Crystal record: CaRhC (P42/mmc)

CaRhC was modelled from CaRhN (P42/mmc) by replacing N by C.

The geometry is from r2SCAN (VASP, 520 eV cutoff) under symmetry constraints. Single-point runs followed with RPA@r2SCAN (VASP). Values from PBEsol (VASP) and the machine-learned potential SevenNet-l3i5 follow a separate relaxation.

Computing times, on virtual CPUs of a shared Intel Xeon server
Method | k-points | One run
r2SCAN (VASP) | 11×11×6 | not given
PBEsol (VASP) | 11×11×6 | not given
RPA@r2SCAN (VASP) | n/a | not given
SevenNet-l3i5 | n/a | under 1 s on 1 CPU
PBEsol+DMFT (w2dynamics) | 10×10×6 | 6.6 min on 8 CPUs
One run is the wall time to compute the 6-atom cell from scratch, at fixed geometry with those k-points, plus any analysis of its bands, orbitals and charges, which differs between methods. The RPA's time for a cell covers about twenty starts of its program, on the primitive cell and several k-meshes, which count as one run. DMFT's k-points and times are for primitive cells, which can have fewer atoms, and one run covers its bands and all the iterations of its loop.

A machine-learned potential finds that this structure, once disturbed, distorts and gains at least 80 meV per atom. In a related crystal, the reflectance at 589 nm and refractive index at 589 nm still moved on a denser k-mesh. The formation energy's elemental references include diamond-cubic C. The RPA's numerical error is about 5 meV per atom in a crystal with a clear gap and 15 in one without, or at times three times that, so it doesn't resolve smaller differences. Optical values are for the mean permittivity over polarisations, from direct transitions, broadened by 0.1 eV or more, and lack excitons, local fields and phonons. They have a k-mesh of their own (18×18×10), which can leave them a few per cent off. Free electrons have Gaussian fillings of 0.2 eV here, and an assumed damping of 0.1 eV. In tests on known metals, the reflectance of orange or red light was typically 5 points off, but up to 30 in coloured ones such as copper and gold. In tests on known crystals, the index and extinction at 193 nm were typically 0.1 off, and at times 0.6.

The crystal is tetragonal (P42/mmc). Its primitive cell in POSCAR format:
CaRhC
1.0
3.8405 0 0
0 3.8405 0
0 0 6.8055
C Ca Rh
2 2 2
Direct
0 0.5 0
0.5 0 0.5
0 0 0.25
0 0 0.75
0.5 0.5 0
0.5 0.5 0.5

Formation energy (eV/atom): r2SCAN gives −0.121, PBEsol gives −0.002, RPA@r2SCAN gives −0.004, SevenNet-l3i5 gives −0.122
Volume per atom (Å³): r2SCAN gives 16.73, PBEsol gives 16.18, SevenNet-l3i5 gives 17.52
Reflectance at 589 nm (%): r2SCAN gives 64.9, PBEsol gives 63.3
Refractive index at 589 nm: r2SCAN gives 1.44, PBEsol gives 1.61
Extinction coefficient at 193 nm: r2SCAN gives 0.99, PBEsol gives 1.01
Bulk modulus (GPa): SevenNet-l3i5 gives 93

It has no band gap in r2SCAN, and the states at the Fermi level are mainly Rh d and C p. Dynamical mean-field theory (PBEsol+DMFT in w2dynamics; U = 4.5 eV and J = 0.67 eV on Rh d) describes the paramagnet at 600 K. Such results depend on U and J. The paramagnet is a Fermi liquid. It has a mass enhancement of 1.0 and no large unscreened d moment.

At 0 K, PBEsol finds it unstable, with imaginary vibration at the zone centre (down to 46i cm⁻¹).